Trigonal Mg2CdCuS4 from first principles

This crystal was modelled from Mg2CdZnO4 (R3m; itself made from Mg3ZnO4 by substitution) by replacing O by S, then replacing Zn by Cu.

Structure relaxed by r2SCAN in a DFT program. Relaxed separately: the hybrid HSE06, PBEsol and the machine-learned potential PET-MAD-S 1.6.

Computing times, on virtual CPUs of a shared AMD EPYC server
Method | k-points | One run
r2SCAN | 12×12×12 | 4.2 min on 1 CPU
PBEsol | 12×12×12 | 2.6 min on 1 CPU
r2SCAN+SOC | 12×12×12 | 4.1 min on 4 CPUs
HSE06 | 11×11×11 | 2.4 min on 16 CPUs
PET-MAD-S 1.6 | n/a | under 1 s on 1 CPU
One run is the wall time to compute the 8-atom cell from scratch, at fixed geometry with those k-points, plus any analysis of its bands, orbitals and charges, which differs between methods.

A machine-learned potential finds that this structure, once disturbed, distorts and gains at least 14 meV per atom. The formation energy's elemental references include the S8 molecule. HSE06 tends to make a metal's bands too wide and its moments too large, so a GGA is often nearer to measurement. The density of states is a broadened average over interpolated bands, and can be 20% or more from the value at the Fermi level itself.

data_Mg2CdCuS4
_symmetry_space_group_name_H-M 'R3m'
_symmetry_Int_Tables_number 160
_cell_length_a 3.666
_cell_length_b 3.666
_cell_length_c 36.156
_cell_angle_alpha 90
_cell_angle_beta 90
_cell_angle_gamma 120
loop_
_atom_site_label
_atom_site_fract_x
_atom_site_fract_y
_atom_site_fract_z
S1 0 0 0.8725
S2 0 0 0.6317
S3 0 0 0.3724
S4 0 0 0.1231
Mg1 0 0 0.7481
Mg2 0 0 0.498
Cu1 0 0 0.0022
Cd1 0 0 0.252

Formation energy (eV/atom): r2SCAN gives −0.993, HSE06 gives −0.872, PBEsol gives −0.847, PET-MAD-S 1.6 gives −1.014
Volume per atom (Å³): r2SCAN gives 17.54, HSE06 gives 17.54, PBEsol gives 17.10, PET-MAD-S 1.6 gives 17.57
Density of states at E_F (states/eV per atom): r2SCAN gives 0.60, HSE06 gives 0.43, PBEsol gives 0.56
Highest phonon at Γ (cm⁻¹): r2SCAN gives 364, PET-MAD-S 1.6 gives 357

It has no band gap in r2SCAN, and the states at the Fermi level are mainly S p and Cu d. It has none in HSE06 either.

At 0 K, r2SCAN finds it unstable, with imaginary vibration at the zone centre (down to 69i cm⁻¹).